Magnetic moments of Na3Li2CrO4 (Pmn21)

The starting structure is that of Na5MnO4 (Pmn21), with Mn replaced by Cr, and the Na on one of its sites replaced by Li.

VASP relaxed the atoms and the lattice in PBE+U, with PBE PAW potentials (Li_sv, O, Na_pv, Cr_pv), a 520 eV cutoff, Gaussian smearing of 0.05 eV, U = 3.7 eV on Cr d and 3×4×5 k-points along the computed cell's own vectors. r2SCAN was run once at that geometry, with no U, from the same starting spins. Its potential for Cr has the 3p shell in the core. The spins are collinear and spin–orbit coupling is left out, so no moment has an orbital part. An atom's moment is the part within a sphere round it, so the atoms' moments needn't add up to the cell's. In a test, such moments on V to Ni lay typically 0.2 to 0.4 μB from measured ordered moments. In a test, a search of spin orders like the one below ended with antiparallel spins for three in four known antiferromagnets, and with parallel ones for seven in eight ferromagnets.

Computing times, on virtual CPUs of a shared Intel Xeon server
Method | k-points | Work | Runs | Total CPU time
PBE+U (VASP) | 3×4×5 | 1 cell of 20 atoms, relaxed | 6 | 45 min
r2SCAN (VASP) | 3×4×5 | 1 cell of 20 atoms, fixed geometry | 1 | 26 min
A total includes any relaxation, mostly from another method's geometry, and further runs for band edges, spin states, other properties or references, whose cells and meshes can differ.

The PBE+U formation energy is against the pure elements, each relaxed by the same method but with no U on Cr. It includes the fitted corrections of Wang et al. (2021) that the Materials Project uses: −0.687 eV for each O and −1.999 eV for each Cr. In a test on known compounds, such values lay typically 0.05 eV per atom from measured enthalpies, and over 0.18 in one case of ten. It doesn't show whether the crystal is stable against other compounds.

The crystal is orthorhombic (Pmn21). Its 20-atom cell in extended XYZ format, in Å:
20
Lattice="8.2698 0 0 0 5.7834 0 0 0 5.0992" pbc="T T T"
Li 1.334 5.65 2.191
Li 6.936 5.65 2.191
Li 5.469 0.133 4.74
Li 2.801 0.133 4.74
O 4.135 4.99 3.49
O 0 0.793 0.941
O 4.135 1.163 0.827
O 0 4.62 3.377
O 6.012 1.341 3.198
O 6.393 4.443 0.649
O 1.877 4.443 0.649
O 2.258 1.341 3.198
Na 4.135 4.219 1.087
Na 0 1.564 3.637
Na 6.007 3.631 3.546
Na 1.872 2.152 0.997
Na 2.263 3.631 3.546
Na 6.398 2.152 0.997
Cr 4.135 0.933 2.693
Cr 0 4.851 0.143

Spin moments in μB, in the same order of atoms:
PBE+U: 0.00 0.00 0.00 0.00 −0.02 −0.02 −0.03 −0.03 0.01 0.01 0.01 0.01 0.00 0.00 0.00 0.00 0.00 0.00 2.87 2.87
r2SCAN: 0.00 0.00 0.00 0.00 0.00 0.00 −0.01 −0.01 0.03 0.03 0.03 0.03 0.00 0.00 0.00 0.00 0.00 0.00 2.76 2.76

Property | Method and value
Net spin moment of the 20-atom cell | PBE+U gives 6.00 μB, r2SCAN gives 6.00 μB
Formation energy | PBE+U gives −1.831 eV/atom
Volume | PBE+U gives 12.19 Å³ per atom

In PBE+U the state given has parallel spins, and a gap at the computed k-points. Its spins started with sizes of 4 μB on Cr. The crystal was first relaxed from a start with parallel spins, and one other pattern of signs was then tried at that geometry. The first state is the one given. The other had antiparallel spins that cancel, and lay within 1 meV per atom of Cr of it, above or below. So small a difference leaves the true order open. The relaxation kept the symmetry of the atoms and their starting spins. Any distortions of under 0.02 Å were then averaged out.